Relaxed structures: Mg2STe

In Mg2STe, a fraction x of the S atoms was replaced by Se. Every composition used one cell of 12 atoms with 3 of these sites, and the atoms and the lattice relaxed.

Mg6SeS2Te3 (P-62m), relaxed in PBE (VASP):
{"group": "P-62m", "cell": {"a": 6.894, "c": 6.638}, "sites": [["Mg", "6i", 0, 0.6562, 0.2674], ["S", "2d", "1/3", "2/3", 0.5], ["Se", "1b", 0, 0, 0.5], ["Te", "3f", 0, 0.3303, 0]]}
